Relaxed structures: YLuTa2O8

One point defect at a time was put into YLuTa2O8: O vacancy (site 4 of 4); Ta vacancy (site 2 of 2); H interstitial. The perfect cell has 24 atoms. Its lattice was held, and the atoms relaxed.

A neutral O vacancy (site 4 of 4) in YLuTa2O8 (C2), 24-atom cell, relaxed in r2SCAN (VASP):
23
Lattice="0.1913 -5.4555 3.8231 0.1913 5.4555 3.8231 -6.9631 0 0.0194" pbc="T T T"
O -0.213 2.307 1.618
O -6.795 -0.338 1.757
Ta -1.662 1.148 1.908
Lu -5.129 1.411 1.887
O -3.507 -0.345 2.081
O -6.525 -3.176 2.278
O -3.089 2.304 2.304
O -1.873 -2.297 3.471
O -4.961 -5.16 3.702
O -1.489 0.337 3.691
Y -6.764 -1.424 3.833
Ta -3.274 -1.125 3.825
Y -3.248 4.04 3.837
Ta -6.648 4.269 3.836
O -1.819 -4.974 3.978
O -5.148 0.382 3.96
O -4.676 -2.319 4.18
O -1.129 3.136 4.172
O -3.513 2.296 5.397
O -3.132 -0.328 5.592
Ta -4.918 1.115 5.736
Lu -1.449 1.43 5.74
O 0.219 -0.374 5.922

A neutral O vacancy (site 4 of 4) in YLuTa2O8 (C2), 24-atom cell, relaxed in PBEsol (VASP):
23
Lattice="0.1902 -5.4234 3.8174 0.1902 5.4234 3.8174 -6.9099 0 0.0188" pbc="T T T"
O -6.761 -0.332 1.76
Ta -1.651 1.124 1.904
Lu -5.09 1.411 1.884
O -3.462 -0.333 2.062
O -6.479 -3.151 2.286
O -3.067 2.299 2.308
O -1.861 -2.291 3.464
O -4.932 -5.138 3.708
O -1.485 0.327 3.701
Y -6.715 -1.424 3.828
Ta -3.252 -1.102 3.819
Y -3.221 4.013 3.829
Ta -6.592 4.254 3.824
O -5.093 0.362 3.938
O -1.795 -4.955 3.957
O -4.641 -2.316 4.175
O -1.115 3.111 4.167
O -0.022 -3.118 5.439
O -3.485 2.295 5.381
O -3.121 -0.318 5.598
Ta -4.88 1.097 5.722
Lu -1.439 1.429 5.734
O 0.23 -0.367 5.9

A neutral H interstitial in YLuTa2O8 (C2), 24-atom cell, spin-polarized, relaxed in r2SCAN (VASP):
25
Lattice="0.1913 -5.4555 3.8231 0.1913 5.4555 3.8231 -6.9631 0 0.0194" pbc="T T T"
O -6.774 -0.294 1.85
Ta -1.635 1.17 1.92
O -3.414 -0.163 1.961
Lu -5.099 1.495 1.97
O -6.498 -3.142 2.295
O -3.013 2.375 2.345
H -4.294 -2.721 3.32
O -1.857 -2.217 3.468
O -5.376 3.199 3.504
O -5.006 -5.046 3.761
Y -6.702 -1.412 3.85
Ta -3.043 -0.818 3.808
O -1.403 0.456 3.786
O -1.478 -5.06 3.915
O -5.005 0.349 3.928
Y -3.292 4.079 3.858
Ta 0.193 4.41 3.868
O -4.532 -2.27 4.167
O -1.197 3.218 4.25
O -0.002 -3.109 5.364
O -3.58 2.355 5.545
O -3.158 -0.219 5.696
Ta -4.958 1.052 5.746
Lu -1.44 1.529 5.801
O -6.657 -0.317 5.866

A neutral H interstitial in YLuTa2O8 (C2), 24-atom cell, spin-polarized, relaxed in PBEsol (VASP):
25
Lattice="0.1902 -5.4234 3.8174 0.1902 5.4234 3.8174 -6.9099 0 0.0188" pbc="T T T"
O -6.732 -0.279 1.861
Ta -1.617 1.15 1.916
O -3.401 -0.162 1.952
Lu -5.058 1.499 1.963
O -6.453 -3.114 2.301
O -2.992 2.363 2.358
H -4.23 -2.701 3.263
O -1.843 -2.2 3.466
O -5.338 3.168 3.499
O -4.975 -5.031 3.766
Y -6.644 -1.404 3.843
Ta -3.022 -0.791 3.796
O -1.387 0.456 3.8
O -1.469 -5.044 3.9
O -4.956 0.339 3.914
Y -3.272 4.045 3.854
Ta 0.186 4.393 3.871
O -4.483 -2.258 4.138
O -1.196 3.19 4.258
O 0.005 -3.08 5.342
O -3.553 2.35 5.546
O -3.14 -0.224 5.692
Ta -4.927 1.029 5.743
Lu -1.431 1.525 5.797
O -6.601 -0.314 5.85
